Relaxed structures: BaZnO2

Films of BaZnO2 with (100) faces were cut to different thicknesses. Each has the bulk's composition, and bare surfaces. Indices refer to the conventional cell of the ordered crystal (Pnma). The in-plane lattice was held at the bulk's, and all atoms relaxed.

BaZnO2 (Pnma), relaxed in HSE06:
{"group": "Pnma", "cell": {"a": 6.061, "b": 3.471, "c": 12.485}, "sites": [["Ba", "4c", 0.075, 0.25, 0.8396], ["O", "4c", 0.2002, 0.25, 0.4837], ["O", "4c", 0.246, 0.25, 0.2028], ["Zn", "4c", 0.1126, 0.75, 0.5685]]}

BaZnO2 (Pnma), relaxed in PBEsol:
{"group": "Pnma", "cell": {"a": 5.969, "b": 3.461, "c": 12.329}, "sites": [["Ba", "4c", 0.0728, 0.25, 0.8428], ["O", "4c", 0.2035, 0.25, 0.4868], ["O", "4c", 0.2474, 0.25, 0.2064], ["Zn", "4c", 0.1055, 0.75, 0.5725]]}

The (100) surface of BaZnO2 (Pnma), 6.0 Å film, relaxed in HSE06:
16
Lattice="3.4698 0 0 0 12.4926 0 0 0 18.1007" pbc="T T F"
O 0.867 4.077 7.026
Ba 0.867 8.568 7.088
Ba 2.602 2.493 7.499
O 0.867 0.213 7.839
O 2.602 6.8 7.979
Zn 0.867 5.564 8.096
O 2.602 9.879 8.144
Zn 2.602 11.783 8.181
Zn 0.867 0.709 9.92
O 0.867 2.614 9.957
Zn 2.602 6.928 10.004
O 0.867 5.692 10.122
O 2.602 12.28 10.262
Ba 0.867 10 10.602
Ba 2.602 3.925 11.013
O 2.602 8.415 11.075

The (100) surface of BaZnO2 (Pnma), 6.0 Å film, relaxed in PBEsol:
16
Lattice="3.4609 0 0 0 12.3294 0 0 0 18.1007" pbc="T T F"
O 0.865 4.023 6.974
Ba 0.865 8.431 7.124
Ba 2.596 2.444 7.498
O 0.865 0.174 7.83
O 2.596 6.696 7.99
Zn 0.865 5.441 8.117
Zn 2.596 11.602 8.202
O 2.596 9.702 8.251
Zn 0.865 0.727 9.898
O 0.865 2.628 9.85
Zn 2.596 6.888 9.984
O 0.865 5.634 10.111
O 2.596 12.155 10.271
Ba 0.865 9.886 10.603
Ba 2.596 3.899 10.977
O 2.596 8.306 11.126

The (100) surface of BaZnO2 (Pnma), 6.0 Å film, relaxed in r2SCAN:
16
Lattice="3.4864 0 0 0 12.4327 0 0 0 18.1007" pbc="T T F"
O 0.872 4.076 6.98
Ba 0.872 8.516 7.11
Ba 2.615 2.477 7.476
O 0.872 0.172 7.838
O 2.615 6.75 7.991
Zn 0.872 5.507 8.113
O 2.615 9.807 8.232
Zn 2.615 11.711 8.2
Zn 0.872 0.722 9.9
O 0.872 2.626 9.869
Zn 2.615 6.925 9.988
O 0.872 5.682 10.11
O 2.615 12.261 10.263
Ba 0.872 9.956 10.625
Ba 2.615 3.917 10.991
O 2.615 8.356 11.121

The (100) surface of BaZnO2 (Pnma), 9.0 Å film, relaxed in HSE06:
24
Lattice="3.4698 0 0 0 12.4926 0 0 0 21.0854" pbc="T T F"
Ba 0.867 8.146 6.691
Zn 2.602 11.646 7.025
O 0.867 12.433 7.261
O 2.602 9.772 7.376
O 0.867 3.766 7.533
O 2.602 6.674 7.897
Ba 2.602 2.2 8.191
Zn 0.867 5.407 8.305
Ba 0.867 10.405 9.681
Zn 2.602 7.095 9.879
O 0.867 5.987 10.234
O 0.867 2.559 10.433
O 2.602 8.805 10.652
O 2.602 12.233 10.851
Zn 0.867 0.849 11.207
Ba 2.602 4.159 11.405
Zn 2.602 11.653 12.78
Ba 0.867 8.446 12.895
O 0.867 0.428 13.188
O 2.602 10.013 13.553
O 0.867 3.526 13.709
O 2.602 6.187 13.825
Zn 0.867 5.4 14.06
Ba 2.602 1.899 14.394

The (100) surface of BaZnO2 (Pnma), 9.0 Å film, relaxed in PBEsol:
24
Lattice="3.4609 0 0 0 12.3294 0 0 0 21.0854" pbc="T T F"
Ba 0.865 7.992 6.746
Zn 2.596 11.477 7.081
O 0.865 12.272 7.296
O 0.865 3.731 7.511
O 2.596 9.614 7.463
O 2.596 6.578 7.968
Ba 2.596 2.161 8.194
Zn 0.865 5.3 8.398
Ba 0.865 10.29 9.684
Zn 2.596 7.05 9.91
O 0.865 5.938 10.285
O 0.865 2.563 10.36
O 2.596 8.728 10.726
O 2.596 12.103 10.8
Zn 0.865 0.885 11.175
Ba 2.596 4.125 11.401
Zn 2.596 11.465 12.687
Ba 0.865 8.325 12.892
O 0.865 0.414 13.118
O 0.865 3.449 13.622
O 2.596 9.896 13.574
O 2.596 6.108 13.789
Zn 0.865 5.312 14.004
Ba 2.596 1.827 14.339

The (100) surface of BaZnO2 (Pnma), 9.0 Å film, relaxed in r2SCAN:
24
Lattice="3.4864 0 0 0 12.4327 0 0 0 21.0854" pbc="T T F"
Ba 0.872 8.056 6.711
Zn 2.615 11.574 7.039
O 0.872 12.352 7.269
O 2.615 9.707 7.405
O 0.872 3.778 7.521
O 2.615 6.628 7.96
Ba 2.615 2.184 8.189
Zn 0.872 5.36 8.391
Ba 0.872 10.373 9.663
Zn 2.615 7.097 9.903
O 0.872 5.996 10.281
O 0.872 2.571 10.387
O 2.615 8.788 10.698
O 2.615 12.213 10.804
Zn 0.872 0.881 11.182
Ba 2.615 4.157 11.422
Zn 2.615 11.577 12.695
Ba 0.872 8.401 12.896
O 0.872 0.412 13.125
O 2.615 9.994 13.564
O 0.872 3.491 13.681
O 2.615 6.136 13.816
Zn 0.872 5.358 14.047
Ba 2.615 1.839 14.374

The (100) surface of BaZnO2 (Pnma), 11.9 Å film, relaxed in HSE06:
32
Lattice="3.4698 0 0 0 12.4926 0 0 0 24.07" pbc="T T F"
Ba 0.867 8.169 6.628
Zn 2.602 11.676 6.951
O 0.867 12.444 7.227
O 2.602 9.801 7.301
O 0.867 3.783 7.568
O 2.602 6.71 7.84
Ba 2.602 2.206 8.232
Zn 0.867 5.439 8.293
Ba 0.867 10.499 9.599
Zn 2.602 7.138 9.8
O 0.867 6.09 10.208
O 0.867 2.508 10.418
O 2.602 8.851 10.606
O 2.602 12.187 10.856
Zn 0.867 0.843 11.269
Ba 2.602 4.161 11.43
Ba 0.867 8.331 12.64
Zn 2.602 11.649 12.801
O 0.867 0.306 13.214
O 0.867 3.642 13.464
O 2.602 9.985 13.652
O 2.602 6.402 13.862
Zn 0.867 5.355 14.27
Ba 2.602 1.994 14.471
Zn 2.602 7.053 15.777
Ba 0.867 10.286 15.838
O 0.867 5.783 16.23
O 2.602 8.709 16.502
O 2.602 0.048 16.843
O 0.867 2.691 16.769
Zn 0.867 0.816 17.119
Ba 2.602 4.324 17.442

The (100) surface of BaZnO2 (Pnma), 11.9 Å film, relaxed in PBEsol:
32
Lattice="3.4609 0 0 0 12.3294 0 0 0 24.07" pbc="T T F"
Ba 0.865 8.02 6.691
Zn 2.596 11.506 7.018
O 0.865 12.284 7.284
O 2.596 9.643 7.392
O 0.865 3.72 7.592
O 2.596 6.6 7.901
Ba 2.596 2.146 8.284
Zn 0.865 5.328 8.391
Ba 0.865 10.393 9.627
Zn 2.596 7.094 9.818
O 0.865 6.044 10.262
O 0.865 2.508 10.409
O 2.596 8.776 10.655
O 2.596 12.063 10.859
Zn 0.865 0.876 11.303
Ba 2.596 4.145 11.441
Ba 0.865 8.184 12.629
Zn 2.596 11.453 12.767
O 0.865 0.266 13.211
O 0.865 3.553 13.415
O 2.596 9.822 13.661
O 2.596 6.285 13.808
Zn 0.865 5.235 14.252
Ba 2.596 1.937 14.443
Zn 2.596 7.001 15.679
Ba 0.865 10.183 15.786
O 0.865 5.729 16.169
O 2.596 8.61 16.478
O 0.865 2.686 16.678
O 2.596 0.045 16.786
Zn 0.865 0.824 17.052
Ba 2.596 4.309 17.379

The (100) surface of BaZnO2 (Pnma), 11.9 Å film, relaxed in r2SCAN:
32
Lattice="3.4864 0 0 0 12.4327 0 0 0 24.07" pbc="T T F"
Ba 0.872 8.095 6.647
Zn 2.615 11.61 6.969
O 0.872 12.371 7.242
O 2.615 9.745 7.333
O 0.872 3.771 7.586
O 2.615 6.656 7.88
Ba 2.615 2.174 8.264
Zn 0.872 5.393 8.365
Ba 0.872 10.478 9.6
Zn 2.615 7.143 9.799
O 0.872 6.105 10.24
O 0.872 2.51 10.418
O 2.615 8.835 10.622
O 2.615 12.171 10.859
Zn 0.872 0.871 11.303
Ba 2.615 4.176 11.445
Ba 0.872 8.257 12.626
Zn 2.615 11.561 12.767
O 0.872 0.262 13.211
O 0.872 3.598 13.448
O 2.615 9.923 13.652
O 2.615 6.328 13.83
Zn 0.872 5.29 14.271
Ba 2.615 1.954 14.47
Zn 2.615 7.039 15.705
Ba 0.872 10.259 15.806
O 0.872 5.777 16.19
O 2.615 8.661 16.484
O 0.872 2.688 16.737
O 2.615 0.062 16.828
Zn 0.872 0.822 17.101
Ba 2.615 4.337 17.423

The (100) surface of BaZnO2 (Pnma), 14.9 Å film, relaxed in HSE06:
40
Lattice="3.4698 0 0 0 12.4926 0 0 0 27.0547" pbc="T T F"
Ba 0.867 8.148 6.586
Zn 2.602 11.66 6.911
O 2.602 9.782 7.248
O 0.867 12.423 7.204
O 0.867 3.757 7.569
O 2.602 6.689 7.799
Ba 2.602 2.183 8.242
Zn 0.867 5.418 8.273
Ba 0.867 10.491 9.55
Zn 2.602 7.129 9.749
O 0.867 6.098 10.181
O 0.867 2.484 10.421
O 2.602 8.841 10.56
O 2.602 12.162 10.813
Zn 0.867 0.82 11.26
Ba 2.602 4.157 11.437
Ba 0.867 8.261 12.561
Zn 2.602 11.626 12.747
O 0.867 0.221 13.193
O 0.867 3.708 13.429
O 2.602 9.955 13.626
O 2.602 6.467 13.862
Zn 0.867 5.38 14.307
Ba 2.602 2.015 14.494
Ba 0.867 10.403 15.618
Zn 2.602 7.067 15.795
O 0.867 5.916 16.242
O 0.867 2.595 16.495
O 2.602 8.731 16.634
O 2.602 12.345 16.873
Zn 0.867 0.883 17.305
Ba 2.602 4.245 17.505
Ba 0.867 8.429 18.812
Zn 2.602 11.664 18.782
O 0.867 0.442 19.256
O 2.602 10.003 19.486
O 0.867 3.536 19.806
O 2.602 6.177 19.851
Zn 0.867 5.414 20.144
Ba 2.602 1.901 20.469

The (100) surface of BaZnO2 (Pnma), 14.9 Å film, relaxed in PBEsol:
40
Lattice="3.4609 0 0 0 12.3294 0 0 0 27.0547" pbc="T T F"
Ba 0.865 8.003 6.668
Zn 2.596 11.497 7.002
O 0.865 12.27 7.284
O 2.596 9.629 7.358
O 0.865 3.692 7.623
O 2.596 6.581 7.881
Ba 2.596 2.123 8.325
Zn 0.865 5.313 8.393
Ba 0.865 10.383 9.597
Zn 2.596 7.087 9.788
O 0.865 6.054 10.259
O 0.865 2.494 10.447
O 2.596 8.769 10.625
O 2.596 12.047 10.831
Zn 0.865 0.856 11.317
Ba 2.596 4.149 11.479
Ba 0.865 8.111 12.575
Zn 2.596 11.425 12.72
O 0.865 0.178 13.207
O 0.865 3.621 13.422
O 2.596 9.786 13.633
O 2.596 6.343 13.848
Zn 0.865 5.261 14.334
Ba 2.596 1.947 14.48
Ba 0.865 10.314 15.576
Zn 2.596 7.021 15.737
O 0.865 5.883 16.224
O 0.865 2.604 16.43
O 2.596 8.659 16.608
O 2.596 12.218 16.796
Zn 0.865 0.923 17.267
Ba 2.596 4.219 17.458
Ba 0.865 8.288 18.73
Zn 2.596 11.477 18.661
O 0.865 0.416 19.174
O 2.596 9.857 19.432
O 0.865 3.465 19.697
O 2.596 6.105 19.771
Zn 0.865 5.332 20.053
Ba 2.596 1.838 20.387

The (100) surface of BaZnO2 (Pnma), 14.9 Å film, relaxed in r2SCAN:
40
Lattice="3.4864 0 0 0 12.4327 0 0 0 27.0547" pbc="T T F"
Ba 0.872 8.073 6.612
Zn 2.615 11.597 6.94
O 0.872 12.352 7.23
O 2.615 9.726 7.288
O 0.872 3.739 7.602
O 2.615 6.632 7.847
Ba 2.615 2.148 8.293
Zn 0.872 5.372 8.355
Ba 0.872 10.465 9.559
Zn 2.615 7.133 9.757
O 0.872 6.111 10.223
O 0.872 2.495 10.444
O 2.615 8.823 10.582
O 2.615 12.153 10.817
Zn 0.872 0.85 11.303
Ba 2.615 4.179 11.472
Ba 0.872 8.183 12.56
Zn 2.615 11.533 12.708
O 0.872 0.173 13.193
O 0.872 3.671 13.441
O 2.615 9.887 13.613
O 2.615 6.389 13.862
Zn 0.872 5.317 14.347
Ba 2.615 1.967 14.494
Ba 0.872 10.396 15.583
Zn 2.615 7.066 15.752
O 0.872 5.936 16.238
O 0.872 2.607 16.473
O 2.615 8.712 16.611
O 2.615 12.328 16.832
Zn 0.872 0.917 17.298
Ba 2.615 4.249 17.495
Zn 2.615 11.588 18.7
Ba 0.872 8.364 18.762
O 0.872 0.416 19.207
O 2.615 9.956 19.452
O 0.872 3.509 19.767
O 2.615 6.135 19.825
Zn 0.872 5.38 20.114
Ba 2.615 1.857 20.443
